Relaxed structures: La2Cu2O5

Films of La2Cu2O5 with (100) faces were cut to different thicknesses. Each has the bulk's composition, and bare surfaces. The in-plane lattice was held at the bulk's, and all atoms relaxed.

La2Cu2O5 (Pbam), relaxed in r2SCAN+SOC:
{"group": "Pbam", "cell": {"a": 5.438, "b": 10.503, "c": 3.895}, "sites": [["Cu", "4h", 0.2068, 0.3942, 0.5], ["La", "4g", 0.1971, 0.1375, 0], ["O", "2b", 0, 0, 0.5], ["O", "4g", 0.2114, 0.3958, 0], ["O", "4h", 0.0749, 0.7125, 0.5]]}

The (100) surface of La2Cu2O5 (Pbam), 5.4 Å film, relaxed in r2SCAN:
18
Lattice="10.5037 0 0 0 3.8945 0 0 0 17.9362" pbc="T T F"
O 1.37 0 5.982
Cu 1.127 1.947 6.172
La 3.524 0 6.741
O 5.12 1.947 7.354
O 8.075 1.947 7.51
O 2.259 1.947 7.732
La 6.97 0 8.161
O 9.406 0 8.936
Cu 9.416 1.947 8.851
O 4.154 0 9.001
Cu 4.164 1.947 9.085
La 1.718 0 9.775
O 7.511 1.947 10.204
O 2.823 1.947 10.426
O 10.372 1.947 10.582
La 8.775 0 11.195
Cu 6.378 1.947 11.765
O 6.622 0 11.955

The (100) surface of La2Cu2O5 (Pbam), 5.4 Å film, relaxed in PBEsol:
18
Lattice="10.4089 0 0 0 3.8714 0 0 0 17.9362" pbc="T T F"
O 1.465 0 5.759
Cu 1.237 1.936 5.967
La 3.529 0 6.695
O 5.07 1.936 7.353
O 2.212 1.936 7.637
O 7.913 1.936 7.602
La 6.835 0 8.269
Cu 9.27 1.936 8.904
O 4.103 0 8.968
O 9.307 0 8.969
Cu 4.066 1.936 9.033
La 1.631 0 9.668
O 2.709 1.936 10.334
O 7.417 1.936 10.3
O 10.274 1.936 10.584
La 8.734 0 11.242
Cu 6.442 1.936 11.969
O 6.669 0 12.178

The (100) surface of La2Cu2O5 (Pbam), 5.4 Å film, relaxed in r2SCAN+SOC:
18
Lattice="10.5033 0 0 0 3.8946 0 0 0 17.9362" pbc="T T F"
O 1.371 0 5.978
Cu 1.127 1.947 6.17
La 3.523 0 6.742
O 5.12 1.947 7.354
O 8.074 1.947 7.509
O 2.259 1.947 7.732
La 6.97 0 8.16
O 9.405 0 8.935
Cu 9.416 1.947 8.851
O 4.154 0 9.001
Cu 4.164 1.947 9.086
La 1.719 0 9.777
O 7.51 1.947 10.204
O 2.823 1.947 10.427
O 10.371 1.947 10.582
La 8.774 0 11.194
Cu 6.379 1.947 11.766
O 6.623 0 11.958

The (100) surface of La2Cu2O5 (Pbam), 8.1 Å film, relaxed in r2SCAN:
27
Lattice="10.5037 0 0 0 3.8945 0 0 0 20.6256" pbc="T T F"
O 1.327 0 6.321
Cu 1.054 1.947 6.374
La 3.61 0 6.724
O 5.003 1.947 7.241
O 7.989 1.947 7.429
O 2.261 1.947 7.902
La 6.961 0 8.264
Cu 9.36 1.947 8.712
O 9.416 0 8.88
O 4.196 0 8.986
Cu 4.201 1.947 9.071
La 1.477 0 9.321
O 7.393 1.947 10.035
O 0 1.947 10.313
O 3.111 1.947 10.59
La 9.026 0 11.304
O 6.308 0 11.64
Cu 6.303 1.947 11.554
O 1.088 0 11.746
Cu 1.143 1.947 11.913
La 3.542 0 12.362
O 8.243 1.947 12.723
O 2.515 1.947 13.196
O 5.5 1.947 13.384
La 6.893 0 13.902
O 9.177 0 14.305
Cu 9.45 1.947 14.251

The (100) surface of La2Cu2O5 (Pbam), 8.1 Å film, relaxed in PBEsol:
27
Lattice="10.4089 0 0 0 3.8714 0 0 0 20.6256" pbc="T T F"
O 1.241 0 6.549
Cu 0.945 1.936 6.583
La 3.574 0 6.794
O 4.978 1.936 7.272
O 7.916 1.936 7.415
O 2.313 1.936 7.942
La 6.906 0 8.273
Cu 9.292 1.936 8.691
O 9.345 0 8.882
O 4.181 0 9.021
Cu 4.188 1.936 9.111
La 1.458 0 9.341
O 7.331 1.936 10.004
O 0 1.936 10.313
O 3.078 1.936 10.621
La 8.951 0 11.285
Cu 6.22 1.936 11.514
O 6.228 0 11.605
O 1.064 0 11.743
Cu 1.117 1.936 11.935
La 3.503 0 12.352
O 8.095 1.936 12.683
O 2.493 1.936 13.211
O 5.431 1.936 13.354
La 6.835 0 13.832
Cu 9.464 1.936 14.042
O 9.167 0 14.076

The (100) surface of La2Cu2O5 (Pbam), 8.1 Å film, relaxed in r2SCAN+SOC:
27
Lattice="10.5033 0 0 0 3.8946 0 0 0 20.6256" pbc="T T F"
O 1.329 0 6.313
Cu 1.057 1.947 6.369
La 3.61 0 6.723
O 5.002 1.947 7.24
O 7.987 1.947 7.43
O 2.258 1.947 7.902
La 6.96 0 8.264
Cu 9.359 1.947 8.712
O 9.415 0 8.879
O 4.195 0 8.986
Cu 4.2 1.947 9.071
La 1.478 0 9.322
O 7.393 1.947 10.035
O 0 1.947 10.313
O 3.11 1.947 10.59
La 9.026 0 11.304
O 6.308 0 11.64
Cu 6.304 1.947 11.555
O 1.088 0 11.746
Cu 1.144 1.947 11.913
La 3.543 0 12.362
O 8.245 1.947 12.723
O 2.516 1.947 13.196
O 5.502 1.947 13.385
La 6.893 0 13.903
O 9.174 0 14.312
Cu 9.447 1.947 14.256

The (100) surface of La2Cu2O5 (Pbam), 10.8 Å film, relaxed in r2SCAN:
36
Lattice="10.5037 0 0 0 3.8945 0 0 0 23.3149" pbc="T T F"
O 1.317 0 6.366
Cu 1.053 1.947 6.373
La 3.616 0 6.756
O 5.024 1.947 7.245
O 7.986 1.947 7.381
O 2.302 1.947 7.9
La 6.983 0 8.232
Cu 9.344 1.947 8.676
O 9.4 0 8.836
O 4.239 0 9.037
Cu 4.236 1.947 9.067
La 1.354 0 9.218
O 7.499 1.947 10.007
O 0.055 1.947 10.201
O 3.166 1.947 10.618
La 8.978 0 11.344
Cu 6.367 1.947 11.481
O 6.362 0 11.606
O 1.11 0 11.709
Cu 1.116 1.947 11.834
La 3.727 0 11.971
O 8.418 1.947 12.696
O 5.307 1.947 13.114
O 2.247 1.947 13.308
La 6.606 0 14.097
Cu 9.488 1.947 14.248
O 9.491 0 14.278
O 4.148 0 14.479
Cu 4.092 1.947 14.639
La 1.731 0 15.083
O 7.554 1.947 15.415
O 2.734 1.947 15.934
O 10.276 1.947 16.07
La 8.868 0 16.558
O 6.569 0 16.949
Cu 6.305 1.947 16.942

The (100) surface of La2Cu2O5 (Pbam), 10.8 Å film, relaxed in PBEsol:
36
Lattice="10.4089 0 0 0 3.8714 0 0 0 23.3149" pbc="T T F"
O 1.244 0 6.563
Cu 0.955 1.936 6.574
La 3.585 0 6.84
O 5.008 1.936 7.293
O 7.932 1.936 7.378
O 2.34 1.936 7.94
La 6.939 0 8.252
Cu 9.286 1.936 8.677
O 9.33 0 8.868
O 4.198 0 9.092
Cu 4.218 1.936 9.122
La 1.359 0 9.28
O 7.448 1.936 9.978
O 0.054 1.936 10.235
O 3.086 1.936 10.641
La 8.902 0 11.338
Cu 6.3 1.936 11.437
O 6.291 0 11.563
O 1.087 0 11.752
Cu 1.096 1.936 11.878
La 3.698 0 11.977
O 8.291 1.936 12.674
O 5.258 1.936 13.08
O 2.244 1.936 13.337
La 6.563 0 14.035
O 9.403 0 14.223
Cu 9.422 1.936 14.193
O 4.126 0 14.447
Cu 4.081 1.936 14.638
La 1.734 0 15.063
O 7.544 1.936 15.374
O 2.728 1.936 15.937
O 10.212 1.936 16.022
La 8.79 0 16.474
Cu 6.16 1.936 16.741
O 6.448 0 16.752

The (100) surface of La2Cu2O5 (Pbam), 10.8 Å film, relaxed in r2SCAN+SOC:
36
Lattice="10.5033 0 0 0 3.8946 0 0 0 23.3149" pbc="T T F"
O 1.319 0 6.361
Cu 1.057 1.947 6.368
La 3.616 0 6.754
O 5.022 1.947 7.242
O 7.982 1.947 7.382
O 2.3 1.947 7.901
La 6.981 0 8.232
Cu 9.342 1.947 8.675
O 9.399 0 8.835
O 4.241 0 9.035
Cu 4.235 1.947 9.065
La 1.353 0 9.215
O 7.498 1.947 10.008
O 0.056 1.947 10.2
O 3.169 1.947 10.619
La 8.978 0 11.344
Cu 6.368 1.947 11.483
O 6.362 0 11.609
O 1.111 0 11.706
Cu 1.116 1.947 11.832
La 3.726 0 11.971
O 8.421 1.947 12.696
O 5.308 1.947 13.115
O 2.246 1.947 13.306
La 6.604 0 14.1
Cu 9.487 1.947 14.25
O 9.492 0 14.28
O 4.147 0 14.48
Cu 4.09 1.947 14.64
La 1.729 0 15.083
O 7.552 1.947 15.414
O 2.731 1.947 15.933
O 10.273 1.947 16.072
La 8.868 0 16.561
Cu 6.308 1.947 16.947
O 6.571 0 16.953
